Crystal record: La3Ni2C6 (I4/mmm)

La3Ni2C6 was derived from La3Ni2O6 (I4/mmm) by replacing O by C.

Method
Our DFT code relaxed the cell in r2SCAN, with our DFT code's soft PAW datasets, plane waves to 500 eV, Gaussian smearing of 0.1 eV. A copy was also relaxed with the hybrid HSE06 (our DFT code) and PBEsol (our DFT code).

Computing times, on virtual CPUs of a shared AMD EPYC server
Method | k-points | One run
r2SCAN (our DFT code) | 8×8×8 | 73 s on 1 CPU
r2SCAN (VASP) | 8×8×8 | not given
PBEsol (our DFT code) | 8×8×8 | 37 s on 1 CPU
r2SCAN (our DFT code, second run) | 8×8×8 | 43 s on 1 CPU
HSE06 (our DFT code) | 8×8×8 | 54 s on 12 CPUs
HSEsol (our DFT code) | 8×8×8 | 58 s on 12 CPUs
PBEsol+DMFT (w2dynamics) | 10×10×10 | not given
One run is the wall time to compute the 11-atom cell from scratch, at fixed geometry with those k-points, plus any analysis of its bands, orbitals and charges, which differs between methods. DMFT's k-points and times are for primitive cells, which can have fewer atoms, and one run covers its bands and all the iterations of its loop.

The cell's proportions changed by 26% as it relaxed. A machine-learned potential finds that this structure, once disturbed, distorts and gains at least 913 meV per atom. The properties listed below are for a state with no moment on Ni. The formation energy's elemental references include diamond-cubic C. HSE06 tends to make a metal's bands too wide and its moments too large, so a GGA is often nearer to measurement. The density of states is a broadened average over interpolated bands, and can be 20% or more from the value at the Fermi level itself.

Properties
Property | Method and value
Formation energy (eV/atom) | r2SCAN gives 0.683, HSE06 gives 0.904, PBEsol gives 0.756
Volume per atom (Å³) | r2SCAN gives 15.04, HSE06 gives 14.98, PBEsol gives 14.51
Density of states within 0.4 eV of E_F (states/eV per atom) | r2SCAN gives 0.69, HSE06 gives 0.47, PBEsol gives 0.71
Highest phonon at Γ (cm⁻¹) | PBEsol gives 655

It has no band gap in r2SCAN, and the states at the Fermi level are mainly C p and Ni d. It has none in HSE06 or HSEsol either. Dynamical mean-field theory (PBEsol+DMFT in w2dynamics; U = 8.9 eV and J = 0.93 eV on Ni d; no 4f states) describes the paramagnet at 600 K. Such results depend on U and J. The paramagnet is a Fermi liquid. It has a mass enhancement of 1.0 and no large unscreened d moment.

Stability
At 0 K, PBEsol finds it unstable, with imaginary vibration at the zone centre (down to 487i cm⁻¹). In r2SCAN it is unstable against its elements.

Structure
The crystal is tetragonal (I4/mmm). Its primitive cell in fractional coordinates:
a, b, c = 3.736, 3.736, 12.141 Å; α, β, γ = 98.85°, 81.15°, 90°
C 0.75 0.75 0.5
C 0.25 0.25 0.5
C 0.5853 0.9147 0.8295
C 0.4147 0.0853 0.1705
C 0.0853 0.4147 0.8295
C 0.9147 0.5853 0.1705
Ni 0.4156 0.5844 0.1688
Ni 0.5844 0.4156 0.8312
La 0 0 0
La 0.1763 0.8237 0.6475
La 0.8237 0.1763 0.3525